Relaxed structures: Ru2CoAl3

In Ru2CoAl3, one Al atom in 12 (next to 2 Co and 6 Ru) was replaced by Zn, Ga or Pt. All runs used one cell of 24 atoms, in which the atoms and the lattice relaxed.

Ru2CoAl3 (Fmmm), relaxed in r2SCAN:
{"group": "Fmmm", "cell": {"a": 5.857, "b": 5.858, "c": 17.713}, "sites": [["Al", "8f", 0.25, 0.25, 0.25], ["Al", "16j", 0.25, 0.25, 0.0857], ["Co", "8i", 0, 0, 0.3322], ["Ru", "4a", 0, 0, 0], ["Ru", "4b", 0, 0, 0.5], ["Ru", "8i", 0, 0, 0.1688]]}

Ru2CoAl3 (Fmmm), relaxed in PBEsol:
{"group": "Fmmm", "cell": {"a": 5.851, "b": 5.853, "c": 17.653}, "sites": [["Al", "8f", 0.25, 0.25, 0.25], ["Al", "16j", 0.25, 0.25, 0.0859], ["Co", "8i", 0, 0, 0.1678], ["Ru", "4a", 0, 0, 0], ["Ru", "4b", 0, 0, 0.5], ["Ru", "8i", 0, 0, 0.3314]]}

Ru2CoAl3 (Fmmm), relaxed in r2SCAN+rVV10+SOC:
{"group": "Fmmm", "cell": {"a": 5.844, "b": 5.845, "c": 17.683}, "sites": [["Al", "8f", 0.25, 0.25, 0.25], ["Al", "16j", 0.25, 0.25, 0.0859], ["Co", "8i", 0, 0, 0.3322], ["Ru", "4a", 0, 0, 0], ["Ru", "4b", 0, 0, 0.5], ["Ru", "8i", 0, 0, 0.1688]]}

Zn substituting for Al (next to 2 Co and 6 Ru) in Ru2CoAl3 (Fmmm), 1 in 12, relaxed in r2SCAN:
24
Lattice="-4.1403 4.1448 0 -4.1408 -4.1453 0 -2.0704 -2.0726 8.8614" pbc="T T T"
Ru -4.14 0.006 0.004
Ru -6.205 2.073 0.008
Ru -2.075 2.072 0.008
Ru -4.14 4.139 0.004
Al -4.141 -2.073 1.512
Al -6.211 0 1.522
Al -2.07 0 1.523
Al -4.14 2.072 1.529
Ru -4.14 -4.141 2.992
Co -6.207 -2.075 2.974
Co -2.074 -2.071 2.974
Ru -4.141 -0.005 2.992
Al -6.211 -4.145 4.437
Al -4.141 -2.073 4.434
Al -6.211 0 4.436
Al -4.14 2.072 4.429
Co -4.15 -4.146 5.878
Ru -6.211 -2.081 5.865
Ru -2.07 -2.064 5.865
Co -4.131 0.001 5.878
Al -8.281 -2.073 7.34
Al -4.141 -2.073 7.34
Zn -6.211 0 7.317
Al -6.211 -4.145 7.351

Zn substituting for Al (next to 2 Co and 6 Ru) in Ru2CoAl3 (Fmmm), 1 in 12, relaxed in PBEsol:
24
Lattice="-4.135 4.1395 0 -4.1354 -4.1399 0 -2.0677 -2.07 8.8338" pbc="T T T"
Ru -4.135 0.005 0.003
Ru -6.197 2.07 0.006
Ru -2.073 2.069 0.006
Ru -4.135 4.134 0.003
Al -4.135 -2.07 1.511
Al -6.203 0 1.52
Al -2.068 0 1.521
Al -4.135 2.07 1.526
Ru -4.134 -4.136 2.98
Co -6.2 -2.071 2.966
Co -2.071 -2.069 2.966
Ru -4.137 -0.004 2.98
Al -6.203 -4.14 4.419
Al -4.135 -2.07 4.419
Al -6.203 0 4.424
Al -4.135 2.07 4.415
Co -4.143 -4.141 5.861
Ru -6.203 -2.078 5.851
Ru -2.067 -2.062 5.851
Co -4.127 0.001 5.861
Al -6.203 -4.14 7.325
Al -8.271 -2.07 7.315
Al -4.135 -2.07 7.314
Zn -6.203 0 7.295

Zn substituting for Al (next to 2 Co and 6 Ru) in Ru2CoAl3 (Fmmm), 1 in 12, relaxed in r2SCAN+rVV10+SOC:
24
Lattice="-4.1322 4.1365 0 -4.1318 -4.1361 0 -2.0659 -2.068 8.8409" pbc="T T T"
Ru -4.132 0.007 0.004
Ru -6.192 2.069 0.007
Ru -2.072 2.068 0.007
Ru -4.132 4.13 0.004
Al -4.132 -2.068 1.509
Al -6.198 0 1.52
Al -2.066 0 1.52
Al -4.132 2.068 1.528
Ru -4.131 -4.131 2.985
Co -6.194 -2.07 2.968
Co -2.07 -2.066 2.968
Ru -4.133 -0.005 2.985
Al -6.198 -4.136 4.427
Al -4.132 -2.068 4.424
Al -6.198 0 4.426
Al -4.132 2.068 4.419
Co -4.14 -4.137 5.865
Ru -6.198 -2.075 5.852
Ru -2.065 -2.061 5.852
Co -4.124 0.001 5.865
Al -6.198 -4.136 7.332
Al -8.264 -2.068 7.322
Al -4.132 -2.068 7.321
Zn -6.198 0 7.299

Ga substituting for Al (next to 2 Co and 6 Ru) in Ru2CoAl3 (Fmmm), 1 in 12, relaxed in r2SCAN:
24
Lattice="-4.1422 4.1448 0 -4.1432 -4.1458 0 -2.0716 -2.0729 8.8594" pbc="T T T"
Ru -4.143 0.008 0
Ru -6.207 2.072 0.002
Ru -2.078 2.073 0.002
Ru -4.142 4.136 0
Al -4.143 -2.073 1.509
Al -6.214 -0.001 1.519
Al -2.071 0 1.517
Al -4.142 2.072 1.538
Ru -4.145 -4.141 2.991
Co -6.211 -2.076 2.973
Co -2.075 -2.071 2.973
Ru -4.141 -0.005 2.991
Al -6.215 -4.146 4.434
Al -4.143 -2.073 4.432
Al -6.214 -0.001 4.416
Al -4.142 2.072 4.427
Co -4.143 -4.146 5.886
Ru -6.215 -2.072 5.869
Co -4.142 0 5.886
Ru -6.213 2.07 5.869
Al -6.215 -4.146 7.348
Al -8.286 -2.074 7.343
Al -4.143 -2.073 7.343
Ga -6.214 -0.001 7.328

Ga substituting for Al (next to 2 Co and 6 Ru) in Ru2CoAl3 (Fmmm), 1 in 12, relaxed in PBEsol:
24
Lattice="-4.1379 4.1405 0 -4.1389 -4.1415 0 -2.0695 -2.0707 8.8298" pbc="T T T"
Ru -4.139 0.008 0
Ru -6.2 2.07 0.001
Ru -2.076 2.07 0.001
Ru -4.138 4.132 0
Al -4.139 -2.071 1.507
Al -6.208 -0.001 1.517
Al -2.069 0 1.516
Al -4.138 2.07 1.536
Ru -4.14 -4.137 2.978
Co -6.205 -2.073 2.964
Co -2.072 -2.069 2.964
Ru -4.137 -0.005 2.978
Al -6.208 -4.142 4.419
Al -4.139 -2.071 4.416
Al -6.208 -0.001 4.401
Al -4.138 2.07 4.413
Ru -6.208 -2.069 5.852
Co -8.275 -0.001 5.866
Co -4.14 0 5.866
Ru -6.207 2.068 5.852
Al -6.208 -4.142 7.32
Al -8.277 -2.071 7.315
Al -4.139 -2.071 7.315
Ga -6.208 -0.001 7.301

Ga substituting for Al (next to 2 Co and 6 Ru) in Ru2CoAl3 (Fmmm), 1 in 12, relaxed in r2SCAN+rVV10+SOC:
24
Lattice="-4.1329 4.1354 0 -4.1337 -4.1362 0 -2.0668 -2.0681 8.8432" pbc="T T T"
Ru -4.133 0.008 0
Ru -6.193 2.067 0.001
Ru -2.073 2.068 0.001
Ru -4.133 4.127 0
Al -4.133 -2.068 1.508
Al -6.2 -0.001 1.518
Al -2.067 0 1.516
Al -4.133 2.067 1.537
Ru -4.135 -4.131 2.986
Co -6.197 -2.071 2.968
Co -2.07 -2.066 2.968
Ru -4.132 -0.005 2.986
Al -6.2 -4.136 4.426
Al -4.133 -2.068 4.424
Al -6.2 -0.001 4.408
Al -4.133 2.067 4.419
Co -4.134 -4.137 5.875
Ru -6.201 -2.067 5.858
Co -4.133 0 5.875
Ru -6.199 2.066 5.858
Al -6.2 -4.136 7.333
Al -8.267 -2.069 7.327
Al -4.133 -2.068 7.327
Ga -6.2 -0.001 7.312

Pt substituting for Al (next to 2 Co and 6 Ru) in Ru2CoAl3 (Fmmm), 1 in 12, relaxed in r2SCAN:
24
Lattice="-4.1466 4.1682 0 -4.1484 -4.17 0 -2.0742 -2.085 8.8802" pbc="T T T"
Ru -4.15 -4.138 0.015
Ru -6.207 -2.089 0.019
Ru -2.089 -2.082 0.019
Ru -4.146 -0.033 0.015
Al -6.221 -0.001 1.52
Al -2.074 0 1.527
Al -4.147 2.084 1.512
Al -4.148 -2.085 1.591
Co -6.223 -2.088 2.978
Co -2.073 -2.083 2.978
Ru -8.283 -0.008 2.994
Ru -4.16 0.005 2.994
Al -4.148 -2.085 4.429
Al -2.074 0 4.383
Al -4.147 2.084 4.432
Al -6.221 -0.001 4.464
Co -4.181 -4.17 5.881
Ru -6.221 -2.125 5.866
Ru -2.075 -2.046 5.866
Co -4.115 -0.001 5.881
Al -6.222 -4.171 7.363
Al -8.295 -2.086 7.362
Al -4.148 -2.085 7.36
Pt -6.221 -0.001 7.351

Pt substituting for Al (next to 2 Co and 6 Ru) in Ru2CoAl3 (Fmmm), 1 in 12, relaxed in PBEsol:
24
Lattice="-4.1385 4.1595 0 -4.1404 -4.1615 0 -2.0702 -2.0807 8.8624" pbc="T T T"
Ru -4.143 -4.129 0.015
Ru -6.193 -2.085 0.017
Ru -2.087 -2.077 0.017
Ru -4.137 -0.034 0.015
Al -6.209 -0.001 1.52
Al -2.07 0 1.531
Al -4.139 2.079 1.509
Al -4.14 -2.081 1.591
Co -6.212 -2.082 2.974
Ru -8.264 -0.01 2.987
Ru -4.154 0.007 2.987
Co -6.206 2.079 2.974
Al -4.14 -2.081 4.417
Al -2.07 0 4.368
Al -4.139 2.079 4.423
Al -6.209 -0.001 4.459
Co -4.171 -4.16 5.87
Ru -6.208 -2.121 5.857
Ru -2.072 -2.042 5.857
Co -4.109 -0.002 5.87
Al -6.21 -4.162 7.343
Al -8.279 -2.082 7.345
Al -4.14 -2.081 7.342
Pt -6.209 -0.001 7.336

Pt substituting for Al (next to 2 Co and 6 Ru) in Ru2CoAl3 (Fmmm), 1 in 12, relaxed in r2SCAN+rVV10+SOC:
24
Lattice="-4.1361 4.1577 0 -4.1382 -4.1598 0 -2.0691 -2.0799 8.8652" pbc="T T T"
Ru -4.14 -4.128 0.014
Ru -6.191 -2.084 0.018
Ru -2.085 -2.076 0.018
Ru -4.135 -0.033 0.014
Al -6.206 -0.002 1.518
Al -2.069 -0.001 1.527
Al -4.137 2.078 1.512
Al -4.138 -2.08 1.589
Co -6.208 -2.082 2.973
Co -2.068 -2.079 2.973
Ru -8.262 -0.008 2.989
Ru -4.149 0.005 2.989
Al -4.138 -2.08 4.422
Al -2.069 -0.001 4.378
Al -4.137 2.078 4.425
Al -6.206 -0.002 4.454
Co -4.168 -4.159 5.873
Ru -6.205 -2.118 5.857
Ru -2.07 -2.042 5.857
Co -4.107 -0.002 5.873
Al -6.207 -4.16 7.346
Al -8.275 -2.082 7.349
Al -4.138 -2.08 7.345
Pt -6.206 -0.002 7.339
